Crystal record: FeCoPdMn (I-4m2)

This crystal was modelled from FePtPdNi (I-4m2) by replacing Ni by Mn, then replacing Pt by Co.

Structure relaxed by PBEsol in the program Quantum ESPRESSO.

Computing times, on virtual CPUs of a shared AMD EPYC server
Method | k-points | One run
PBEsol (Quantum ESPRESSO) | 13×13×13 | 3.8 min on 8 CPUs
RPA@PBEsol (VASP) | n/a | not given
PBEsol+DMFT (w2dynamics) | 16×16×16 | not given
One run is the wall time to compute the 4-atom cell from scratch, at fixed geometry with those k-points, plus any analysis of its bands, orbitals and charges, which differs between methods. The RPA's time for a cell covers about twenty starts of its program, on the primitive cell and several k-meshes, which count as one run. DMFT's k-points and times are for primitive cells, which can have fewer atoms, and one run covers its bands and all the iterations of its loop.

The formation energy's elemental references include antiferromagnetic fcc Mn. The Fermi velocity is from interpolated bands, which at times puts it 10 to 20% too low. The density of states is a broadened average over interpolated bands, and can be 20% or more from the value at the Fermi level itself. Bulk FeCoPdMn was computed with one antiparallel order, which can lower its symmetry. At its relaxed geometry under PBEsol, the parallel order ends about 115 meV per magnetic atom higher, and no other order was tried.

{"space_group": "I-4m2 (No. 119)", "abc_angstrom": [3.676, 3.676, 7.143], "angles": [90, 90, 90], "sites": [["Fe", "2a", 0, 0, 0], ["Mn", "2b", 0, 0, 0.5], ["Pd", "2d", 0.5, 0, 0.25], ["Co", "2c", 0, 0.5, 0.25]]}

In PBEsol it is unstable against its elements. The RPA's numerical error is about 5 meV per atom in a crystal with a clear gap and 15 in one without (40 in a magnetic metal), or at times three times that, so it doesn't resolve smaller differences. Its formation energies count from magnetic elements whose own energies can be 0.1 to 0.2 eV per atom off. In RPA@PBEsol (VASP), at the PBEsol geometry and so with some strain energy, this crystal's formation energy from the elements is −0.025 eV/atom.

Property | PBEsol
Formation energy (eV/atom) | 0.045
Spin moment per atom (μB) | 0.15
Volume per atom (Å³) | 12.06
Density of states at E_F (states/eV per atom) | 1.00
Mean Fermi velocity (10⁵ m/s) | 2.3

It has no band gap in PBEsol, and the states at the Fermi level are mainly Co d and Mn d. The machine-learned potential PET-OMat-S has no result, as it relaxes the crystal to another structure. Dynamical mean-field theory (PBEsol+DMFT in w2dynamics; U = 7.3 eV and J = 0.88 eV on Co d; U = 6.6 eV and J = 0.82 eV on Fe d; U = 6 eV and J = 0.76 eV on Mn d; U = 5.1 eV and J = 0.7 eV on Pd d) describes the paramagnet at 600 K. Such results depend on U and J. The paramagnet is a bad metal, in which d electrons of Fe and Mn scatter too strongly to form quasiparticles, so it has no mass enhancement. It has unscreened d moments of up to 3.2 μB.